Relaxed structures: Cs3ReO4

In Cs3ReO4, one O atom in 16 (5-fold site) was replaced by N, F or Se. All runs used one cell of 32 atoms, in which the atoms and the lattice relaxed.

Cs3ReO4 (Imm2), relaxed in r2SCAN+rVV10:
{"group": "Imm2", "cell": {"a": 6.44, "b": 9.475, "c": 6.257}, "sites": [["Cs", "2a", 0, 0, 0.0174], ["Cs", "4d", 0, 0.2502, 0.5055], ["O", "4c", 0.2359, 0, 0.6239], ["O", "4d", 0, 0.3129, 0.9605], ["Re", "2b", 0, 0.5, 0.0294]]}

F substituting for O (5-fold site) in Cs3ReO4 (Imm2), 1 in 16, spin-polarized, relaxed in HSE06:
32
Lattice="6.6569 -0.0172 -6.34 6.6569 0.0172 6.34 0 -9.6496 6.3134" pbc="T T T"
O 8.28 -0.043 -3.964
O 5.052 -0.086 -3.615
Cs 6.696 -2.456 -3.24
O 5.176 -4.819 -1.257
Cs 3.328 -2.554 -0.377
O 8.46 -4.841 -0.293
Re 6.664 -4.828 -0.236
Cs 9.985 -2.357 0.062
Cs 6.764 -0.004 0.081
Cs 13.207 -0.004 0.081
O 6.517 -6.58 0.211
O 6.54 -3.071 0.195
O 5.034 -0.025 2.376
O 8.261 -0.069 2.725
Cs 9.985 -4.936 2.813
Re 3.328 -0.027 2.948
F 9.985 -2.032 3.013
Cs 6.75 -7.275 3.103
Cs 6.618 -2.439 3.099
O 3.328 -7.601 3.15
O 9.985 -7.934 3.358
Cs 3.328 -4.726 3.466
O 3.328 -1.764 3.46
O 8.138 -4.802 5.083
O 4.854 -4.823 6.047
Re 6.65 -4.811 6.104
Cs 3.328 -7.307 6.244
Cs 9.985 -6.972 6.194
O 6.773 -3.054 6.535
O 6.797 -6.562 6.551
Re 9.985 -9.384 9.308
Cs 6.564 -7.257 9.443

F substituting for O (5-fold site) in Cs3ReO4 (Imm2), 1 in 16, spin-polarized, relaxed in PBEsol:
32
Lattice="6.518 -0.0157 -6.2328 6.518 0.0157 6.2328 0 -9.5356 6.2087" pbc="T T T"
O 8.066 -0.034 -3.892
O 4.99 -0.095 -3.577
Cs 6.577 -2.444 -3.179
O 5.041 -4.766 -1.251
Cs 3.259 -2.518 -0.352
O 8.33 -4.774 -0.262
Re 6.528 -4.771 -0.219
Cs 6.632 -0.003 0.035
Cs 12.922 -0.003 0.035
Cs 9.777 -2.294 0.071
O 6.393 -6.539 0.207
O 6.399 -3.001 0.199
O 4.97 -0.018 2.341
Cs 9.777 -4.875 2.722
O 8.046 -0.079 2.655
Re 3.259 -0.017 2.914
F 9.777 -2.01 2.985
O 3.259 -7.505 3.108
Cs 6.599 -7.171 3.053
Cs 6.459 -2.428 3.053
O 9.777 -7.794 3.306
Cs 3.259 -4.676 3.404
O 3.259 -1.768 3.413
O 7.995 -4.751 4.982
O 4.706 -4.758 5.971
Re 6.508 -4.755 6.014
Cs 3.259 -7.244 6.143
Cs 9.777 -6.908 6.1
O 6.643 -6.523 6.439
O 6.637 -2.985 6.432
Re 9.777 -9.298 9.163
Cs 6.437 -7.156 9.286

F substituting for O (5-fold site) in Cs3ReO4 (Imm2), 1 in 16, spin-polarized, relaxed in r2SCAN:
32
Lattice="6.57 -0.0146 -6.2674 6.57 0.0146 6.2674 0 -9.6714 6.2452" pbc="T T T"
O 8.146 -0.045 -3.922
O 5.015 -0.086 -3.577
Cs 6.594 -2.478 -3.186
O 5.117 -4.833 -1.276
Cs 3.285 -2.556 -0.331
Re 6.587 -4.84 -0.218
O 8.389 -4.84 -0.234
Cs 6.681 -0.002 0.018
Cs 13.029 -0.002 0.018
Cs 9.855 -2.319 0.08
O 6.449 -6.614 0.189
O 6.455 -3.068 0.194
O 4.994 -0.031 2.346
Cs 9.855 -4.932 2.733
O 8.125 -0.071 2.691
Re 3.285 -0.031 2.924
Re 3.285 -9.424 2.952
F 9.855 -2.034 3.018
O 3.285 -7.613 3.115
Cs 6.667 -7.271 3.076
Cs 6.546 -2.464 3.082
O 9.855 -7.939 3.31
Cs 3.285 -4.739 3.422
O 3.285 -1.786 3.418
O 8.023 -4.818 4.992
O 4.751 -4.826 6.034
Re 6.552 -4.825 6.049
Cs 9.855 -6.996 6.129
Cs 3.285 -7.351 6.197
O 6.691 -6.599 6.457
O 6.685 -3.053 6.461
Cs 6.473 -7.257 9.343

F substituting for O (5-fold site) in Cs3ReO4 (Imm2), 1 in 16, spin-polarized, relaxed in r2SCAN+rVV10:
32
Lattice="6.4643 -0.0102 -6.165 6.4643 0.0102 6.165 0 -9.6256 6.1499" pbc="T T T"
O 7.992 -0.04 -3.867
O 4.961 -0.093 -3.509
Cs 6.492 -2.477 -3.11
O 4.976 -4.807 -1.2
O 8.273 -4.807 -0.296
Cs 3.232 -2.511 -0.266
Re 6.479 -4.812 -0.197
Cs 6.58 -0.004 -0.036
Cs 12.813 -0.004 -0.036
Cs 9.696 -2.298 0.074
O 6.37 -6.591 0.197
O 6.363 -3.035 0.205
O 4.937 -0.03 2.298
Cs 9.696 -4.904 2.679
O 7.968 -0.083 2.656
Re 3.232 -9.394 2.928
Re 3.232 -0.029 2.879
Cs 6.551 -7.224 3.045
F 9.696 -2.027 2.998
O 3.232 -7.581 3.071
Cs 6.436 -2.467 3.055
O 9.696 -7.885 3.264
Cs 3.232 -4.72 3.269
O 3.232 -1.79 3.351
O 7.952 -4.797 4.965
O 4.655 -4.797 5.869
Re 6.449 -4.802 5.968
Cs 3.232 -7.317 6.103
Cs 9.696 -6.998 6.059
O 6.558 -6.581 6.363
O 6.565 -3.025 6.37
Cs 6.377 -7.214 9.21

Se substituting for O (5-fold site) in Cs3ReO4 (Imm2), 1 in 16, relaxed in HSE06:
32
Lattice="6.7028 0.1639 -6.6313 6.7028 -0.1639 6.6313 0 -9.7415 6.8869" pbc="T T T"
O 8.346 -0.063 -4.075
Cs 6.648 -2.279 -3.333
Se 3.351 -1.124 -2.103
O 5.43 -4.918 -1.325
Re 6.785 -4.885 -0.13
Cs 0.263 -0.175 -0.032
Cs 6.44 -0.175 -0.032
O 8.566 -4.737 0.111
O 6.749 -6.66 0.206
Cs 10.054 -2.195 0.245
O 6.441 -3.206 0.451
Cs 3.351 -3.095 0.524
O 5.003 -9.543 2.538
O 5.06 -0.227 2.556
O 3.351 -7.334 2.856
Re 3.351 -0.141 3.113
Cs 10.054 -4.831 3.234
Cs 6.894 -7.251 3.258
Cs 6.757 -2.443 3.299
O 10.054 -7.904 3.479
O 3.351 -1.77 3.915
Cs 3.351 -4.767 4.192
O 7.975 -5.081 5.306
Cs 10.054 -7.204 6.363
Re 6.62 -5.049 6.501
O 4.84 -4.901 6.742
Cs 3.351 -7.436 6.815
O 6.656 -6.824 6.837
O 6.964 -3.369 7.083
O 8.402 -9.707 9.17
Re 10.054 -9.266 9.64
Cs 6.512 -7.415 9.889

Se substituting for O (5-fold site) in Cs3ReO4 (Imm2), 1 in 16, relaxed in PBEsol:
32
Lattice="6.576 0.1422 -6.517 6.576 -0.1422 6.517 0 -9.551 6.7408" pbc="T T T"
O 8.154 -0.071 -4.021
Cs 6.509 -2.284 -3.262
Se 3.288 -1.118 -1.993
O 5.367 -4.772 -1.416
Re 6.662 -4.784 -0.145
Cs 0.214 -0.16 -0.077
Cs 6.362 -0.16 -0.077
O 6.566 -6.572 0.164
O 8.433 -4.687 0.214
Cs 9.864 -2.118 0.215
O 6.331 -3.091 0.421
Cs 3.288 -3.047 0.592
O 4.951 -9.404 2.496
O 4.998 -0.213 2.496
O 3.288 -7.184 2.715
Cs 9.864 -4.707 3.091
Re 3.288 -0.136 3.064
Cs 6.758 -7.091 3.16
Cs 6.643 -2.426 3.255
O 9.864 -7.721 3.401
O 3.288 -1.796 3.824
Cs 3.288 -4.732 4.173
O 7.785 -4.914 5.101
Cs 9.864 -7.012 6.213
Re 6.49 -4.926 6.372
Cs 3.288 -7.365 6.718
O 6.586 -6.714 6.681
O 4.719 -4.829 6.731
O 6.821 -3.233 6.938
O 8.201 -9.546 9.013
Re 9.864 -9.091 9.472
Cs 6.394 -7.233 9.676

Se substituting for O (5-fold site) in Cs3ReO4 (Imm2), 1 in 16, relaxed in r2SCAN:
32
Lattice="6.6349 0.1392 -6.5675 6.6349 -0.1392 6.5675 0 -9.6742 6.7859" pbc="T T T"
O 8.246 -0.081 -4.056
Cs 6.578 -2.33 -3.291
Se 3.317 -1.114 -2.015
O 5.432 -4.827 -1.422
Re 6.723 -4.844 -0.146
Cs 6.454 -0.149 -0.091
O 6.614 -6.633 0.161
O 8.496 -4.763 0.218
Cs 9.952 -2.158 0.228
O 6.412 -3.139 0.399
Cs 3.317 -3.078 0.606
O 4.977 -9.514 2.504
O 5.024 -0.221 2.511
O 3.317 -7.294 2.733
Cs 9.952 -4.771 3.11
Re 3.317 -0.145 3.09
Cs 6.819 -7.188 3.191
Cs 6.692 -2.469 3.276
O 9.952 -7.854 3.424
O 3.317 -1.816 3.833
Cs 3.317 -4.806 4.194
O 7.837 -4.966 5.146
Cs 9.952 -7.086 6.261
Re 6.546 -4.983 6.422
Cs 6.816 -0.288 6.477
O 6.656 -6.772 6.729
Cs 3.317 -7.476 6.794
O 4.774 -4.902 6.786
O 6.858 -3.278 6.966
O 8.292 -9.653 9.071
Re 9.952 -9.199 9.536
Cs 6.451 -7.328 9.758

Se substituting for O (5-fold site) in Cs3ReO4 (Imm2), 1 in 16, relaxed in r2SCAN+rVV10:
32
Lattice="6.5299 0.1363 -6.4647 6.5299 -0.1363 6.4647 0 -9.6167 6.6763" pbc="T T T"
O 8.096 -0.08 -4.011
Cs 6.479 -2.343 -3.242
Se 3.265 -1.148 -1.958
O 5.346 -4.777 -1.438
Cs 6.4 -0.119 -0.154
Re 6.61 -4.805 -0.141
O 6.446 -6.587 0.18
Cs 9.795 -2.149 0.245
O 8.371 -4.769 0.258
O 6.351 -3.073 0.345
Cs 3.265 -3.058 0.648
O 4.924 -9.477 2.476
O 4.964 -0.217 2.454
O 3.265 -7.257 2.721
Cs 9.795 -4.748 3.027
Re 3.265 -0.142 3.046
Cs 6.704 -7.137 3.14
Cs 6.58 -2.479 3.222
O 9.795 -7.798 3.372
O 3.265 -1.821 3.775
Cs 3.265 -4.782 4.134
O 7.714 -4.913 5.026
Cs 9.795 -7.024 6.175
Re 6.45 -4.941 6.323
Cs 6.659 -0.255 6.311
O 6.614 -6.723 6.644
Cs 3.265 -7.479 6.685
O 4.688 -4.906 6.723
O 6.709 -3.209 6.81
O 8.136 -9.613 8.94
Re 9.795 -9.163 9.408
Cs 6.356 -7.273 9.605
